Relaxed structures: Al3Ni2

In Al3Ni2, one Al atom in 18 (6-fold site) was replaced by Li, Mn or Cu. All runs used one cell of 30 atoms, in which the atoms and the lattice relaxed.

Li substituting for Al (6-fold site) in Al3Ni2 (P-3m1), 1 in 18, relaxed in r2SCAN:
{"group": "P-31m", "cell": {"a": 6.923, "c": 9.749}, "sites": [["Al", "1b", 0, 0, 0.5], ["Al", "2c", "1/3", "2/3", 0], ["Al", "2d", "1/3", "2/3", 0.5], ["Al", "6k", 0, 0.3297, 0.8254], ["Al", "6k", 0, 0.3346, 0.3236], ["Li", "1a", 0, 0, 0], ["Ni", "6k", 0, 0.3329, 0.573], ["Ni", "6k", 0, 0.3352, 0.0741]]}

Li substituting for Al (6-fold site) in Al3Ni2 (P-3m1), 1 in 18, relaxed in PBEsol:
{"group": "P-31m", "cell": {"a": 6.917, "c": 9.739}, "sites": [["Al", "1b", 0, 0, 0.5], ["Al", "2c", "1/3", "2/3", 0], ["Al", "2d", "1/3", "2/3", 0.5], ["Al", "6k", 0, 0.3283, 0.8254], ["Al", "6k", 0, 0.3354, 0.3233], ["Li", "1a", 0, 0, 0], ["Ni", "6k", 0, 0.3328, 0.5728], ["Ni", "6k", 0, 0.3354, 0.0738]]}

Li substituting for Al (6-fold site) in Al3Ni2 (P-3m1), 1 in 18, relaxed in r2SCAN+rVV10:
{"group": "P-31m", "cell": {"a": 6.908, "c": 9.734}, "sites": [["Al", "1b", 0, 0, 0.5], ["Al", "2c", "1/3", "2/3", 0], ["Al", "2d", "1/3", "2/3", 0.5], ["Al", "6k", 0, 0.3297, 0.8254], ["Al", "6k", 0, 0.3347, 0.3235], ["Li", "1a", 0, 0, 0], ["Ni", "6k", 0, 0.3329, 0.573], ["Ni", "6k", 0, 0.3349, 0.074]]}

Li substituting for Al (6-fold site) in Al3Ni2 (P-3m1), 1 in 18, relaxed in HSE06:
{"group": "P-31m", "cell": {"a": 6.915, "c": 9.768}, "sites": [["Al", "1b", 0, 0, 0.5], ["Al", "2c", "1/3", "2/3", 0], ["Al", "2d", "1/3", "2/3", 0.5], ["Al", "6k", 0, 0.328, 0.8254], ["Al", "6k", 0, 0.3352, 0.324], ["Li", "1a", 0, 0, 0], ["Ni", "6k", 0, 0.333, 0.5727], ["Ni", "6k", 0, 0.3361, 0.0743]]}

Mn substituting for Al (6-fold site) in Al3Ni2 (P-3m1), 1 in 18, spin-polarized, relaxed in r2SCAN:
{"group": "P-31m", "cell": {"a": 6.944, "c": 9.754}, "sites": [["Al", "1b", 0, 0, 0.5], ["Al", "2c", "1/3", "2/3", 0], ["Al", "2d", "1/3", "2/3", 0.5], ["Al", "6k", 0, 0.3298, 0.8244], ["Al", "6k", 0, 0.3353, 0.3243], ["Mn", "1a", 0, 0, 0], ["Ni", "6k", 0, 0.3327, 0.5731], ["Ni", "6k", 0, 0.3371, 0.074]]}

Mn substituting for Al (6-fold site) in Al3Ni2 (P-3m1), 1 in 18, spin-polarized, relaxed in PBEsol:
{"group": "P-31m", "cell": {"a": 6.928, "c": 9.74}, "sites": [["Al", "1b", 0, 0, 0.5], ["Al", "2c", "1/3", "2/3", 0], ["Al", "2d", "1/3", "2/3", 0.5], ["Al", "6k", 0, 0.3275, 0.8245], ["Al", "6k", 0, 0.3366, 0.324], ["Mn", "1a", 0, 0, 0], ["Ni", "6k", 0, 0.3324, 0.5731], ["Ni", "6k", 0, 0.3353, 0.0732]]}

Mn substituting for Al (6-fold site) in Al3Ni2 (P-3m1), 1 in 18, spin-polarized, relaxed in r2SCAN+rVV10:
{"group": "P-31m", "cell": {"a": 6.928, "c": 9.738}, "sites": [["Al", "1b", 0, 0, 0.5], ["Al", "2c", "1/3", "2/3", 0], ["Al", "2d", "1/3", "2/3", 0.5], ["Al", "6k", 0, 0.3297, 0.8244], ["Al", "6k", 0, 0.3354, 0.3242], ["Mn", "1a", 0, 0, 0], ["Ni", "6k", 0, 0.3327, 0.5731], ["Ni", "6k", 0, 0.3369, 0.0739]]}

Mn substituting for Al (6-fold site) in Al3Ni2 (P-3m1), 1 in 18, spin-polarized, relaxed in HSE06:
{"group": "P-31m", "cell": {"a": 6.942, "c": 9.784}, "sites": [["Al", "1b", 0, 0, 0.5], ["Al", "2c", "1/3", "2/3", 0], ["Al", "2d", "1/3", "2/3", 0.5], ["Al", "6k", 0, 0.3304, 0.8241], ["Al", "6k", 0, 0.3349, 0.3246], ["Mn", "1a", 0, 0, 0], ["Ni", "6k", 0, 0.3329, 0.5726], ["Ni", "6k", 0, 0.3396, 0.0745]]}

Cu substituting for Al (6-fold site) in Al3Ni2 (P-3m1), 1 in 18, relaxed in r2SCAN:
{"group": "P-31m", "cell": {"a": 6.917, "c": 9.749}, "sites": [["Al", "1b", 0, 0, 0.5], ["Al", "2c", "1/3", "2/3", 0], ["Al", "2d", "1/3", "2/3", 0.5], ["Al", "6k", 0, 0.3271, 0.8258], ["Al", "6k", 0, 0.3371, 0.324], ["Cu", "1a", 0, 0, 0], ["Ni", "6k", 0, 0.3322, 0.5734], ["Ni", "6k", 0, 0.3349, 0.074]]}

Cu substituting for Al (6-fold site) in Al3Ni2 (P-3m1), 1 in 18, relaxed in PBEsol:
{"group": "P-31m", "cell": {"a": 6.911, "c": 9.738}, "sites": [["Al", "1b", 0, 0, 0.5], ["Al", "2c", "1/3", "2/3", 0], ["Al", "2d", "1/3", "2/3", 0.5], ["Al", "6k", 0, 0.3253, 0.8257], ["Al", "6k", 0, 0.3379, 0.3237], ["Cu", "1a", 0, 0, 0], ["Ni", "6k", 0, 0.3321, 0.5733], ["Ni", "6k", 0, 0.3353, 0.0737]]}

Cu substituting for Al (6-fold site) in Al3Ni2 (P-3m1), 1 in 18, relaxed in r2SCAN+rVV10:
{"group": "P-31m", "cell": {"a": 6.902, "c": 9.733}, "sites": [["Al", "1b", 0, 0, 0.5], ["Al", "2c", "1/3", "2/3", 0], ["Al", "2d", "1/3", "2/3", 0.5], ["Al", "6k", 0, 0.327, 0.8257], ["Al", "6k", 0, 0.3371, 0.3239], ["Cu", "1a", 0, 0, 0], ["Ni", "6k", 0, 0.3322, 0.5734], ["Ni", "6k", 0, 0.3347, 0.0739]]}

Cu substituting for Al (6-fold site) in Al3Ni2 (P-3m1), 1 in 18, relaxed in HSE06:
{"group": "P-31m", "cell": {"a": 6.917, "c": 9.761}, "sites": [["Al", "1b", 0, 0, 0.5], ["Al", "2c", "1/3", "2/3", 0], ["Al", "2d", "1/3", "2/3", 0.5], ["Al", "6k", 0, 0.3252, 0.8263], ["Al", "6k", 0, 0.3378, 0.3243], ["Cu", "1a", 0, 0, 0], ["Ni", "6k", 0, 0.3322, 0.5729], ["Ni", "6k", 0, 0.3375, 0.0747]]}
